Relaxed structures: Sn4S3Se3Te2

In Sn4S3Se3Te2, a fraction x of the S atoms was replaced by O. Every composition used one cell of 12 atoms with 3 of these sites, and the atoms and the lattice relaxed.

Sn4S3Se3Te2 (Pm), relaxed in r2SCAN+rVV10 (VASP):
{"group": "Pm", "cell": {"a": 6.624, "b": 3.825, "c": 12.607, "beta": 90.3}, "sites": [["S", "1a", 0.4978, 0, 0.4938], ["S", "1a", 0.5004, 0, 0.0205], ["S", "1a", 0.8366, 0, 0.2445], ["Se", "1b", 0.0023, 0.5, 0.0074], ["Se", "1b", 0.3381, 0.5, 0.2588], ["Se", "1b", 0.994, 0.5, 0.4818], ["Sn", "1a", 0.1696, 0, 0.134], ["Sn", "1a", 0.8287, 0, 0.6086], ["Sn", "1b", 0.3332, 0.5, 0.6055], ["Sn", "1b", 0.6692, 0.5, 0.1327], ["Te", "1a", 0.1681, 0, 0.7552], ["Te", "1b", 0.6621, 0.5, 0.7573]]}

Sn4S3Se3Te2 (Pm), relaxed in rev-vdW-DF2 (VASP):
{"group": "Pm", "cell": {"a": 6.642, "b": 3.832, "c": 12.452, "beta": 90.18}, "sites": [["S", "1a", 0.4988, 0, 0.0179], ["S", "1a", 0.503, 0, 0.4873], ["S", "1a", 0.8342, 0, 0.2494], ["Se", "1b", 0.0011, 0.5, 0.0041], ["Se", "1b", 0.3359, 0.5, 0.2643], ["Se", "1b", 0.9944, 0.5, 0.4757], ["Sn", "1a", 0.1677, 0, 0.1354], ["Sn", "1a", 0.8303, 0, 0.6076], ["Sn", "1b", 0.3346, 0.5, 0.6005], ["Sn", "1b", 0.6675, 0.5, 0.1339], ["Te", "1a", 0.1737, 0, 0.7604], ["Te", "1b", 0.6588, 0.5, 0.7635]]}

Sn4S2OSe3Te2 (Pm), relaxed in rev-vdW-DF2 (VASP):
{"group": "Pm", "cell": {"a": 6.509, "b": 3.779, "c": 12.335, "beta": 90.31}, "sites": [["O", "1a", 0.8438, 0, 0.2051], ["S", "1a", 0.4966, 0, 0.0278], ["S", "1a", 0.5059, 0, 0.4847], ["Se", "1b", 0.0059, 0.5, 0.0061], ["Se", "1b", 0.337, 0.5, 0.2747], ["Se", "1b", 0.9848, 0.5, 0.4735], ["Sn", "1a", 0.1551, 0, 0.1434], ["Sn", "1a", 0.8284, 0, 0.6118], ["Sn", "1b", 0.332, 0.5, 0.5975], ["Sn", "1b", 0.6821, 0.5, 0.141], ["Te", "1a", 0.1785, 0, 0.7639], ["Te", "1b", 0.6497, 0.5, 0.7706]]}

Sn4SO2Se3Te2 (Pm), unstable to distortion according to a learned potential, relaxed in rev-vdW-DF2 (VASP):
{"group": "Pm", "cell": {"a": 6.211, "b": 3.766, "c": 13.377, "beta": 90.52}, "sites": [["O", "1a", 0.3812, 0, 0.4668], ["O", "1a", 0.5569, 0, 0.9364], ["S", "1a", 0.8948, 0, 0.7687], ["Se", "1b", 0.0596, 0.5, 0.0042], ["Se", "1b", 0.3823, 0.5, 0.7469], ["Se", "1b", 0.8606, 0.5, 0.5613], ["Sn", "1a", 0.2401, 0, 0.8743], ["Sn", "1a", 0.7126, 0, 0.4389], ["Sn", "1b", 0.2233, 0.5, 0.4095], ["Sn", "1b", 0.7132, 0.5, 0.8738], ["Te", "1a", 0.3347, 0, 0.1715], ["Te", "1b", 0.6407, 0.5, 0.2478]]}

Sn4O3Se3Te2 (Pm), unstable to distortion according to a learned potential, relaxed in rev-vdW-DF2 (VASP):
{"group": "Pm", "cell": {"a": 5.982, "b": 3.65, "c": 13.205, "beta": 91.79}, "sites": [["O", "1a", 0.4459, 0, 0.502], ["O", "1a", 0.5348, 0, 0.0785], ["O", "1a", 0.8943, 0, 0.2035], ["Se", "1b", 0.0428, 0.5, 0.0095], ["Se", "1b", 0.3879, 0.5, 0.2732], ["Se", "1b", 0.9215, 0.5, 0.4285], ["Sn", "1a", 0.2157, 0, 0.1423], ["Sn", "1a", 0.7787, 0, 0.5646], ["Sn", "1b", 0.286, 0.5, 0.5577], ["Sn", "1b", 0.715, 0.5, 0.1412], ["Te", "1a", 0.2177, 0, 0.7669], ["Te", "1b", 0.5597, 0.5, 0.8321]]}
